Relaxed structures: YRh4Ga2Al

Films of YRh4Ga2Al with (10-10) faces were cut to different thicknesses. Each has the bulk's composition, and bare surfaces. Indices refer to the conventional cell of the ordered crystal (R-3m). On the cubic axes of the simpler crystal in which Al and Y aren't told apart, (10-10) is of the type {211}. The in-plane lattice was held at the bulk's, and all atoms relaxed.

The (10-10) surface of YRh4Ga2Al (R-3m), 3.7 Å film, relaxed in r2SCAN:
24
Lattice="4.3339 0 0 0 22.1627 0 0 0 15.4997" pbc="T T F"
Ga 2.167 9.967 5.847
Y 2.167 15.18 5.78
Rh 2.167 12.363 6.041
Rh 2.167 17.823 6.53
Ga 2.167 20.382 6.835
Rh 0 10.703 7.152
Ga 0 13.269 7.163
Rh 2.167 0.68 7.281
Al 2.167 3.312 7.25
Rh 0 15.927 7.427
Rh 2.167 5.873 7.536
Y 0 7.388 7.75
Al 0 18.469 7.75
Rh 2.167 8.902 7.964
Rh 0 21.011 8.073
Al 2.167 11.463 8.249
Rh 2.167 14.095 8.218
Ga 0 1.506 8.337
Rh 0 4.072 8.348
Ga 2.167 16.556 8.665
Rh 2.167 19.115 8.97
Rh 2.167 2.412 9.459
Ga 2.167 4.808 9.653
Y 2.167 21.758 9.72

The (10-10) surface of YRh4Ga2Al (R-3m), 3.7 Å film, relaxed in PBEsol:
24
Lattice="4.3294 0 0 0 21.8124 0 0 0 15.4997" pbc="T T F"
Ga 2.165 9.781 5.776
Y 2.165 14.936 5.761
Rh 2.165 12.161 6.017
Rh 2.165 17.519 6.555
Ga 2.165 20.074 6.802
Rh 0 10.485 7.091
Ga 0 13.038 7.125
Rh 2.165 0.681 7.311
Al 2.165 3.29 7.272
Rh 0 15.653 7.422
Rh 2.165 5.807 7.596
Y 0 7.271 7.75
Al 0 18.177 7.75
Rh 2.165 8.735 7.903
Rh 0 20.701 8.078
Al 2.165 11.251 8.227
Rh 2.165 13.861 8.189
Ga 0 1.503 8.374
Rh 0 4.057 8.409
Ga 2.165 16.28 8.698
Rh 2.165 18.835 8.945
Rh 2.165 2.38 9.483
Ga 2.165 4.76 9.723
Y 2.165 21.418 9.739

The (10-10) surface of YRh4Ga2Al (R-3m), 5.0 Å film, relaxed in r2SCAN:
32
Lattice="4.3339 0 0 0 22.1627 0 0 0 16.7496" pbc="T T F"
Rh 2.167 5.419 6.135
Ga 2.167 9.76 6.165
Y 2.167 14.976 6.31
Rh 2.167 12.18 6.582
Al 2.167 3.105 6.817
Y 0 7.268 6.774
Rh 2.167 17.725 7.111
Rh 0 10.34 7.163
Ga 2.167 20.287 7.302
Rh 2.167 0.643 7.384
Rh 0 4.294 7.534
Ga 0 13.057 7.485
Rh 0 15.734 7.843
Al 0 18.472 7.978
Ga 0 1.653 8.148
Rh 2.167 8.487 8.346
Rh 0 21.064 8.404
Ga 2.167 5.734 8.601
Al 2.167 11.078 8.772
Rh 2.167 13.816 8.906
Rh 2.167 3.094 9.215
Ga 2.167 16.494 9.265
Rh 0 6.744 9.365
Ga 0 9.263 9.447
Rh 0 11.825 9.639
Rh 2.167 19.21 9.586
Al 0 4.282 9.933
Y 2.167 0.12 9.976
Rh 0 17.37 10.168
Y 0 14.575 10.439
Rh 0 1.969 10.615
Ga 0 19.79 10.585

The (10-10) surface of YRh4Ga2Al (R-3m), 5.0 Å film, relaxed in PBEsol:
32
Lattice="4.3294 0 0 0 21.8124 0 0 0 16.7496" pbc="T T F"
Rh 2.165 5.418 6.187
Ga 2.165 9.585 6.158
Y 2.165 14.744 6.303
Rh 2.165 11.989 6.596
Al 2.165 3.082 6.789
Y 0 7.171 6.762
Rh 2.165 17.41 7.132
Rh 0 10.18 7.167
Ga 2.165 19.961 7.285
Rh 2.165 0.635 7.384
Rh 0 4.243 7.545
Ga 0 12.875 7.458
Rh 0 15.485 7.849
Al 0 18.201 7.96
Ga 0 1.64 8.109
Rh 2.165 8.319 8.344
Rh 0 20.764 8.406
Ga 2.165 5.631 8.64
Al 2.165 10.883 8.79
Rh 2.165 13.598 8.9
Rh 2.165 3.028 9.205
Ga 2.165 16.208 9.292
Rh 0 6.636 9.365
Ga 0 9.122 9.465
Rh 0 11.673 9.617
Rh 2.165 18.903 9.582
Y 2.165 0.1 9.988
Al 0 4.189 9.96
Rh 0 17.095 10.153
Y 0 14.339 10.447
Rh 0 1.853 10.562
Ga 0 19.499 10.592

The (10-10) surface of YRh4Ga2Al (R-3m), 6.2 Å film, relaxed in r2SCAN:
40
Lattice="4.3339 0 0 0 22.1627 0 0 0 17.9995" pbc="T T F"
Rh 2.167 5.755 6.382
Rh 2.167 0.84 6.543
Al 2.167 3.334 6.541
Y 2.167 14.854 6.533
Ga 2.167 9.653 6.612
Ga 2.167 20.21 6.602
Rh 2.167 12.105 6.888
Rh 2.167 17.628 6.962
Y 0 7.3 7.236
Ga 0 1.655 7.588
Rh 0 4.292 7.637
Rh 0 20.949 7.618
Rh 0 10.275 7.736
Ga 0 13.003 7.895
Al 0 18.427 7.904
Rh 0 15.753 8.051
Ga 2.167 5.541 8.789
Rh 2.167 8.329 8.794
Rh 2.167 2.772 8.897
Y 2.167 0 9
Al 2.167 11.081 9
Rh 2.167 19.391 9.103
Rh 2.167 13.833 9.206
Ga 2.167 16.621 9.21
Rh 0 6.41 9.948
Al 0 3.735 10.096
Ga 0 9.16 10.105
Rh 0 11.888 10.264
Rh 0 1.213 10.382
Rh 0 17.871 10.363
Ga 0 20.508 10.411
Y 0 14.862 10.763
Rh 2.167 4.535 11.038
Rh 2.167 10.058 11.112
Ga 2.167 1.953 11.398
Ga 2.167 12.51 11.388
Y 2.167 7.308 11.467
Al 2.167 18.829 11.458
Rh 2.167 21.323 11.456
Rh 2.167 16.408 11.618

The (10-10) surface of YRh4Ga2Al (R-3m), 6.2 Å film, relaxed in PBEsol:
40
Lattice="4.3294 0 0 0 21.8124 0 0 0 17.9995" pbc="T T F"
Rh 2.165 5.753 6.428
Y 2.165 14.615 6.5
Rh 2.165 0.813 6.555
Al 2.165 3.319 6.554
Ga 2.165 9.456 6.606
Ga 2.165 19.92 6.583
Rh 2.165 11.905 6.878
Rh 2.165 17.335 6.934
Y 0 7.2 7.265
Ga 0 1.624 7.602
Rh 0 20.66 7.616
Rh 0 4.247 7.667
Rh 0 10.121 7.737
Ga 0 12.805 7.877
Al 0 18.146 7.869
Rh 0 15.499 8.019
Ga 2.165 5.463 8.819
Rh 2.165 8.183 8.825
Rh 2.165 2.742 8.915
Y 2.165 0 9
Al 2.165 10.906 9
Rh 2.165 19.07 9.085
Rh 2.165 13.629 9.174
Ga 2.165 16.35 9.18
Rh 0 6.313 9.98
Al 0 3.666 10.13
Ga 0 9.007 10.123
Rh 0 11.691 10.262
Rh 0 17.565 10.333
Rh 0 1.152 10.384
Ga 0 20.188 10.397
Y 0 14.612 10.735
Rh 2.165 4.478 11.065
Rh 2.165 9.907 11.122
Ga 2.165 1.892 11.417
Ga 2.165 12.356 11.393
Al 2.165 18.493 11.446
Rh 2.165 21 11.444
Y 2.165 7.197 11.5
Rh 2.165 16.059 11.572
